Relaxed structures: Ta2WPtSi4

A uniaxial stress strained Ta2WPtSi4 along [010]. Positive strain is tensile. Indices refer to the conventional cell of the ordered crystal (Pm). The atoms and the rest of the lattice relaxed, so that the only stress is the imposed one.

Ta2WPtSi4 (Pm), -1.5% uniaxial strain along [010], relaxed in PBE (VASP):
{"group": "Pm", "cell": {"a": 4.762, "b": 4.119, "c": 6.266, "beta": 99.16}, "sites": [["Pt", "1b", 0.2929, 0.5, 0.7218], ["Si", "1a", 0.249, 0, 0.4766], ["Si", "1a", 0.3485, 0, 0.9621], ["Si", "1b", 0.6755, 0.5, 0.0447], ["Si", "1b", 0.7046, 0.5, 0.5115], ["Ta", "1a", 0.8255, 0, 0.7867], ["Ta", "1b", 0.1942, 0.5, 0.1986], ["W", "1a", 0.7097, 0, 0.2981]]}

Ta2WPtSi4 (Pm), -0.75% uniaxial strain along [010], relaxed in PBE (VASP):
{"group": "Pm", "cell": {"a": 4.753, "b": 4.15, "c": 6.232, "beta": 99.18}, "sites": [["Pt", "1b", 0.2909, 0.5, 0.7208], ["Si", "1a", 0.2508, 0, 0.4766], ["Si", "1a", 0.3476, 0, 0.9624], ["Si", "1b", 0.6744, 0.5, 0.0449], ["Si", "1b", 0.7068, 0.5, 0.5112], ["Ta", "1a", 0.825, 0, 0.7863], ["Ta", "1b", 0.1938, 0.5, 0.1988], ["W", "1a", 0.7107, 0, 0.2991]]}

Ta2WPtSi4 (Pm), +0.75% uniaxial strain along [010], relaxed in PBE (VASP):
{"group": "Pm", "cell": {"a": 4.738, "b": 4.213, "c": 6.163, "beta": 99.16}, "sites": [["Pt", "1b", 0.2873, 0.5, 0.719], ["Si", "1a", 0.2537, 0, 0.4763], ["Si", "1a", 0.3453, 0, 0.9634], ["Si", "1b", 0.6724, 0.5, 0.0453], ["Si", "1b", 0.7117, 0.5, 0.5106], ["Ta", "1a", 0.8238, 0, 0.7855], ["Ta", "1b", 0.1933, 0.5, 0.1993], ["W", "1a", 0.7126, 0, 0.3006]]}

Ta2WPtSi4 (Pm), +1.5% uniaxial strain along [010], relaxed in PBE (VASP):
{"group": "Pm", "cell": {"a": 4.731, "b": 4.244, "c": 6.128, "beta": 99.13}, "sites": [["Pt", "1b", 0.2855, 0.5, 0.7181], ["Si", "1a", 0.2549, 0, 0.4761], ["Si", "1a", 0.3439, 0, 0.9641], ["Si", "1b", 0.6715, 0.5, 0.0455], ["Si", "1b", 0.7144, 0.5, 0.5103], ["Ta", "1a", 0.8232, 0, 0.7851], ["Ta", "1b", 0.193, 0.5, 0.1996], ["W", "1a", 0.7136, 0, 0.3012]]}

Ta2WPtSi4 (Pm), +1.5% uniaxial strain along [010], other dimensions held, relaxed in PBE (VASP):
{"group": "Pm", "cell": {"a": 4.745, "b": 4.244, "c": 6.197, "beta": 99.18}, "sites": [["Pt", "1b", 0.2896, 0.5, 0.7195], ["Si", "1a", 0.2528, 0, 0.4756], ["Si", "1a", 0.3452, 0, 0.9636], ["Si", "1b", 0.6723, 0.5, 0.046], ["Si", "1b", 0.7115, 0.5, 0.5101], ["Ta", "1a", 0.8232, 0, 0.7843], ["Ta", "1b", 0.1936, 0.5, 0.1995], ["W", "1a", 0.7119, 0, 0.3015]]}
